AuGaSSe (P63mc)

This crystal was derived from InGaSSe (P63mc; itself made from InSe by substitution) by replacing In by Au.

We optimised the atoms and lattice with plane-wave r2SCAN+D3(BJ) in our DFT code, keeping the symmetry. For comparison we relaxed it with the hybrid HSE06+D3(BJ) (our DFT code), rVV10 (our DFT code) and LDA (GPAW).

Computing times, on virtual CPUs of a shared AMD EPYC server
Method | k-points | One run
r2SCAN+D3(BJ) (our DFT code) | 11×11×2 | 74 s on 1 CPU
rVV10 (our DFT code) | 11×11×2 | 46 s on 1 CPU
LDA (GPAW) | 11×11×2 | not given
r2SCAN+D3(BJ)-ATM (our DFT code) | 11×11×2 | 39 s on 1 CPU
sX-LDA (VASP) | 6×6×1 | not given
HSE06+D3(BJ) (our DFT code) | 10×10×2 | 2.4 min on 6 CPUs
One run is the wall time to compute the 8-atom cell from scratch, at fixed geometry with those k-points, plus any analysis of its bands, orbitals and charges, which differs between methods.

A machine-learned potential finds that this structure, once disturbed, distorts and gains at least 171 meV per atom. The formation energy's elemental references include the S8 molecule. HSE06+D3(BJ) (our DFT code): In tests on layered crystals, this functional made a layer's own lattice about 1% too small, and put the layers about 3% too close. HSE06+D3(BJ) tends to make a metal's bands too wide and its moments too large, so a GGA is often nearer to measurement. The density of states is a broadened average over interpolated bands, and can be 20% or more from the value at the Fermi level itself.

The crystal is hexagonal, P63mc (No. 186), with a = 3.675 Å, c = 15.522 Å. Its sites are S 2b (2/3, 1/3, 0.0992); Ga 2b (1/3, 2/3, 0.1662); Se 2b (2/3, 1/3, 0.4105); Au 2b (1/3, 2/3, 0.3242).

At 0 K, r2SCAN+D3(BJ) finds no imaginary vibration at the zone centre, though rVV10 finds a vibration that is very soft or unstable.

Property | r2SCAN+D3(BJ) | HSE06+D3(BJ) | rVV10 | LDA
Formation energy (eV/atom) | −0.131 | −0.028 | −0.127 | −0.110
Volume per atom (Å³) | 22.69 | 21.22 | 23.69 | 21.20
Bulk modulus (GPa) | n/a | 32 | n/a | n/a
Density of states at E_F (states/eV per atom) | 0.66 | 0.56 | 0.80 | 0.69
Highest phonon at Γ (cm⁻¹) | 310 | 325 | 289 | n/a

It has no band gap in r2SCAN+D3(BJ). It has none in HSE06+D3(BJ) either.